Relaxed structures: RhCu8

Films of RhCu8 with (110) faces were cut to different thicknesses. Each has the bulk's composition, and bare surfaces. Indices refer to the conventional cell of the ordered crystal (I4/mmm). On the cubic axes of the simpler crystal in which Cu and Rh aren't told apart, (110) is of the type {100}. The in-plane lattice was held at the bulk's, and all atoms relaxed.

RhCu8 (I4/mmm), relaxed in r2SCAN+D3(BJ)-ATM:
{"group": "I4/mmm", "cell": {"a": 7.593, "c": 3.635}, "sites": [["Cu", "8h", 0.1694, 0.1694, 0.5], ["Cu", "8i", 0, 0.3362, 0], ["Rh", "2a", 0, 0, 0]]}

The (110) surface of RhCu8 (I4/mmm), 5.4 Å film, relaxed in r2SCAN:
9
Lattice="5.6852 -0.0016 0 -1.1699 3.456 0 0 0 16.6301" pbc="T T F"
Cu 0 0 6.547
Cu 3.376 1.143 6.56
Cu 1.139 2.312 6.56
Cu 1.723 0.583 8.315
Rh -0.585 1.728 8.315
Cu 2.793 2.871 8.315
Cu 0 0 10.083
Cu 3.376 1.143 10.07
Cu 1.139 2.312 10.07

The (110) surface of RhCu8 (I4/mmm), 5.4 Å film, relaxed in PBEsol:
9
Lattice="5.6646 0.0004 0 -1.1645 3.44 0 0 0 16.6301" pbc="T T F"
Cu 0 0 6.55
Cu 3.366 1.14 6.563
Cu 1.134 2.301 6.563
Cu 1.715 0.581 8.315
Rh -0.582 1.72 8.315
Cu 2.785 2.86 8.315
Cu 0 0 10.08
Cu 3.366 1.14 10.067
Cu 1.134 2.301 10.067

The (110) surface of RhCu8 (I4/mmm), 10.7 Å film, relaxed in r2SCAN:
18
Lattice="5.6852 -0.0016 0 -1.1699 3.456 0 0 0 21.9953" pbc="T T F"
Cu 0 0 6.525
Cu 3.373 1.142 6.552
Cu 1.143 2.313 6.552
Cu 1.724 0.584 8.309
Rh -0.585 1.728 8.279
Cu 2.791 2.871 8.309
Cu 0 0 10.124
Cu 3.392 1.148 10.116
Cu 1.123 2.306 10.116
Cu 1.708 0.578 11.879
Cu -0.585 1.728 11.871
Cu 2.807 2.876 11.879
Rh 0 0 13.716
Cu 3.376 1.143 13.686
Cu 1.139 2.312 13.686
Cu 1.728 0.585 15.444
Cu 2.788 2.87 15.444
Cu -0.585 1.728 15.471

The (110) surface of RhCu8 (I4/mmm), 10.7 Å film, relaxed in PBEsol:
18
Lattice="5.6646 0.0004 0 -1.1645 3.44 0 0 0 21.9953" pbc="T T F"
Cu 0 0 6.539
Cu 3.362 1.138 6.564
Cu 1.138 2.302 6.564
Cu 1.717 0.581 8.319
Rh -0.582 1.72 8.289
Cu 2.783 2.859 8.319
Cu 0 0 10.126
Cu 3.381 1.144 10.118
Cu 1.12 2.296 10.118
Cu 1.702 0.576 11.877
Cu -0.582 1.72 11.87
Cu 2.798 2.864 11.877
Rh 0 0 13.706
Cu 3.366 1.139 13.676
Cu 1.134 2.301 13.676
Cu 1.72 0.582 15.431
Cu 2.78 2.858 15.431
Cu -0.582 1.72 15.457

The (110) surface of RhCu8 (I4/mmm), 16.1 Å film, relaxed in r2SCAN:
27
Lattice="5.6852 -0.0016 0 -1.1699 3.456 0 0 0 27.3606" pbc="T T F"
Cu 0 0 6.511
Cu 3.372 1.142 6.539
Cu 1.143 2.313 6.539
Cu 1.722 0.583 8.301
Rh -0.585 1.728 8.262
Cu 2.793 2.871 8.301
Cu 0 0 10.116
Cu 3.395 1.149 10.103
Cu 1.12 2.305 10.103
Cu 1.716 0.581 11.869
Cu -0.585 1.728 11.858
Cu 2.799 2.874 11.869
Rh 0 0 13.68
Cu 3.373 1.142 13.68
Cu 1.142 2.313 13.68
Cu 1.716 0.581 15.492
Cu -0.585 1.728 15.503
Cu 2.799 2.874 15.492
Cu 0 0 17.245
Cu 3.395 1.149 17.258
Cu 1.12 2.305 17.258
Cu 1.722 0.583 19.059
Rh -0.585 1.728 19.099
Cu 2.793 2.871 19.059
Cu 0 0 20.849
Cu 3.372 1.142 20.821
Cu 1.143 2.313 20.821

The (110) surface of RhCu8 (I4/mmm), 16.1 Å film, relaxed in PBEsol:
27
Lattice="5.6646 0.0004 0 -1.1645 3.44 0 0 0 27.3606" pbc="T T F"
Cu 0 0 6.536
Cu 3.362 1.138 6.562
Cu 1.138 2.302 6.562
Cu 1.715 0.581 8.32
Rh -0.582 1.72 8.283
Cu 2.785 2.86 8.32
Cu 0 0 10.127
Cu 3.383 1.145 10.114
Cu 1.117 2.295 10.114
Cu 1.709 0.579 11.875
Cu -0.582 1.72 11.865
Cu 2.791 2.862 11.875
Rh 0 0 13.68
Cu 3.362 1.138 13.68
Cu 1.138 2.302 13.68
Cu 1.709 0.579 15.485
Cu -0.582 1.72 15.495
Cu 2.791 2.862 15.485
Cu 0 0 17.234
Cu 3.383 1.145 17.246
Cu 1.117 2.295 17.246
Cu 1.715 0.581 19.04
Cu 2.785 2.86 19.04
Rh -0.582 1.72 19.078
Cu 0 0 20.825
Cu 3.362 1.138 20.799
Cu 1.138 2.302 20.799

The (110) surface of RhCu8 (I4/mmm), 21.5 Å film, relaxed in r2SCAN:
36
Lattice="5.6852 -0.0016 0 -1.1699 3.456 0 0 0 32.7259" pbc="T T F"
Cu 0 0 6.504
Cu 3.372 1.141 6.528
Cu 1.143 2.313 6.528
Cu 1.723 0.583 8.29
Rh -0.585 1.728 8.256
Cu 2.792 2.871 8.29
Cu 0 0 10.105
Cu 3.393 1.149 10.092
Cu 1.122 2.306 10.092
Cu -0.585 1.728 11.847
Cu 1.716 0.581 11.857
Cu 2.799 2.874 11.857
Rh 0 0 13.666
Cu 3.373 1.142 13.67
Cu 1.142 2.313 13.67
Cu 1.714 0.58 15.479
Cu -0.585 1.728 15.494
Cu 2.801 2.874 15.479
Cu 0 0 17.232
Cu 3.386 1.146 17.247
Cu 1.13 2.308 17.247
Cu 1.727 0.585 19.056
Rh -0.585 1.728 19.06
Cu 2.788 2.87 19.056
Cu 0 0 20.879
Cu 3.384 1.146 20.869
Cu 1.131 2.309 20.869
Cu 1.707 0.578 22.633
Cu -0.585 1.728 22.621
Cu 2.808 2.877 22.633
Cu 3.377 1.143 24.435
Cu 1.138 2.311 24.435
Rh 0 0 24.47
Cu 1.728 0.585 26.197
Cu -0.585 1.728 26.222
Cu 2.787 2.869 26.197

The (110) surface of RhCu8 (I4/mmm), 21.5 Å film, relaxed in PBEsol:
36
Lattice="5.6646 0.0004 0 -1.1645 3.44 0 0 0 32.7259" pbc="T T F"
Cu 0 0 6.537
Cu 3.362 1.138 6.56
Cu 1.138 2.302 6.56
Cu 1.716 0.581 8.318
Rh -0.582 1.72 8.286
Cu 2.784 2.86 8.318
Cu 0 0 10.125
Cu 3.382 1.145 10.113
Cu 1.118 2.296 10.113
Cu 1.709 0.579 11.873
Cu -0.582 1.72 11.864
Cu 2.791 2.862 11.873
Rh 0 0 13.676
Cu 3.363 1.138 13.679
Cu 1.138 2.302 13.679
Cu 1.708 0.578 15.482
Cu -0.582 1.72 15.495
Cu 2.792 2.862 15.482
Cu 0 0 17.231
Cu 3.375 1.142 17.244
Cu 1.126 2.298 17.244
Cu 1.72 0.582 19.047
Rh -0.582 1.72 19.05
Cu 2.78 2.858 19.047
Cu 0 0 20.862
Cu 3.373 1.142 20.853
Cu 1.127 2.299 20.853
Cu 1.7 0.576 22.613
Cu -0.582 1.72 22.601
Cu 2.8 2.865 22.613
Rh 0 0 24.44
Cu 3.366 1.14 24.408
Cu 1.134 2.301 24.408
Cu 1.72 0.582 26.166
Cu -0.582 1.72 26.189
Cu 2.78 2.858 26.166

The (110) surface of RhCu8 (I4/mmm), 21.5 Å film, relaxed in r2SCAN+D3(BJ)-ATM:
36
Lattice="5.6684 0.0001 0 -1.1654 3.4428 0 0 0 32.7259" pbc="T T F"
Cu 0 0 6.525
Cu 3.362 1.138 6.551
Cu 1.141 2.305 6.551
Cu 1.719 0.582 8.315
Rh -0.583 1.721 8.278
Cu 2.784 2.861 8.315
Cu 0 0 10.124
Cu 3.384 1.145 10.111
Cu 1.119 2.298 10.111
Cu 1.711 0.579 11.869
Cu -0.583 1.721 11.858
Cu 2.792 2.864 11.869
Rh 0 0 13.674
Cu 3.362 1.138 13.677
Cu 1.141 2.305 13.677
Cu 1.71 0.579 15.482
Cu -0.583 1.721 15.497
Cu 2.793 2.864 15.482
Cu 0 0 17.229
Cu 3.376 1.143 17.244
Cu 1.127 2.3 17.244
Cu 1.723 0.583 19.049
Cu 2.78 2.86 19.049
Rh -0.583 1.721 19.052
Cu 0 0 20.867
Cu 3.374 1.142 20.857
Cu 1.129 2.301 20.857
Cu 1.702 0.576 22.615
Cu -0.583 1.721 22.602
Cu 2.801 2.867 22.615
Rh 0 0 24.447
Cu 3.366 1.14 24.411
Cu 1.137 2.303 24.411
Cu 1.724 0.584 26.175
Cu -0.583 1.721 26.201
Cu 2.779 2.859 26.175
